CaCrF5 (C2/c)

The starting structure is Materials Project mp-556748.

VASP relaxed the atoms and the lattice in PBE+U, with PBE PAW potentials (F, Ca_pv, Cr_pv), a 520 eV cutoff, Gaussian smearing of 0.05 eV, U = 3.7 eV on Cr d and 5×3×2 k-points along the computed cell's own vectors. r2SCAN was run once at that geometry, with no U, from the same starting spins. Its potential for Cr has the 3p shell in the core. The spins are collinear and spin–orbit coupling is left out, so no moment has an orbital part. An atom's moment is the part within a sphere round it, so the atoms' moments needn't add up to the cell's. In a test, such moments on V to Ni lay typically 0.2 to 0.4 μB from measured ordered moments. In a test, a search of spin orders like the one below ended with antiparallel spins for three in four known antiferromagnets, and with parallel ones for seven in eight ferromagnets.

Computing times, on virtual CPUs of a shared Intel Xeon server
Method | k-points | Work | Runs | Total CPU time
PBE+U (VASP) | 5×3×2 | 1 cell of 28 atoms, relaxed | 8 | 7.6 h
r2SCAN (VASP) | 5×3×2 | 1 cell of 28 atoms, fixed geometry | 1 | 2.2 h
A total includes any relaxation, mostly from another method's geometry, and further runs for band edges, spin states, other properties or references, whose cells and meshes can differ.

The PBE+U formation energy is against the pure elements, each relaxed by the same method but with no U on Cr. It includes the fitted corrections of Wang et al. (2021) that the Materials Project uses: −0.462 eV for each F and −1.999 eV for each Cr. In a test on known compounds, such values lay typically 0.05 eV per atom from measured enthalpies, and over 0.18 in one case of ten. It doesn't show whether the crystal is stable against other compounds.

The crystal is monoclinic (C2/c). Its 28-atom cell in extended XYZ format, in Å:
28
Lattice="-4.5412 3.283 0.0119 3.2261 0 -6.9645 -4.5412 -9.8491 0.0119" pbc="T T T"
F -6.261 -3.413 -0.81
F -5.749 -6.696 -2.637
F -4.136 -6.436 -6.119
F -4.648 -3.153 -4.292
F -3.735 -9.347 -1.729
F -2.122 -3.785 -5.211
F -2.739 -7.916 -3.671
F -1.505 -7.916 -6.752
F -3.118 -5.216 -3.27
F -4.352 -5.216 -0.189
F -1.72 -0.13 -0.822
F -1.208 -3.413 -2.649
F 0.405 -3.153 -6.131
F -0.107 0.13 -4.304
F -3.735 -2.781 -1.729
F -2.122 2.781 -5.211
F -2.739 -1.35 -3.671
F -1.505 -1.35 -6.752
F -3.118 1.35 -3.27
F -4.352 1.35 -0.189
Ca -3.735 -6.839 -1.729
Ca -2.122 -6.293 -5.211
Ca -3.735 -0.273 -1.729
Ca -2.122 0.273 -5.211
Cr 1.613 0 -3.482
Cr 0 0 0
Cr -2.928 -3.283 -3.47
Cr -4.541 -3.283 0.012

Spin moments in μB, in the same order of atoms:
PBE+U: 0.01 0.01 −0.01 −0.01 0.00 0.00 0.00 0.00 0.00 0.00 −0.01 −0.01 0.01 0.01 0.00 0.00 0.00 0.00 0.00 0.00 0.00 0.00 0.00 0.00 2.90 −2.90 −2.90 2.90
r2SCAN: 0.02 0.02 −0.02 −0.02 0.00 0.00 0.01 −0.01 −0.01 0.01 −0.02 −0.02 0.02 0.02 0.00 0.00 −0.01 0.01 0.01 −0.01 0.00 0.00 0.00 0.00 2.85 −2.85 −2.85 2.85

Net spin moment of the 28-atom cell: PBE+U gives 0.00 μB, r2SCAN gives 0.00 μB
Formation energy: PBE+U gives −3.580 eV/atom
Volume: PBE+U gives 14.82 Å³ per atom

In PBE+U the state given has antiparallel spins that cancel, and a gap at the computed k-points. Its spins started with sizes of 4 μB on Cr. The cell was doubled to hold this order. The crystal was first relaxed from a start with parallel spins, and two other patterns of signs were then tried at that geometry. The lower lay 1 meV per atom of Cr below the first state, so it was relaxed in its turn and is the one given. The first had parallel spins, with a net moment of 12.00 μB for this cell. So small a difference leaves the true order open. The relaxation kept the symmetry of the atoms and their starting spins. Any distortions of under 0.02 Å were then averaged out.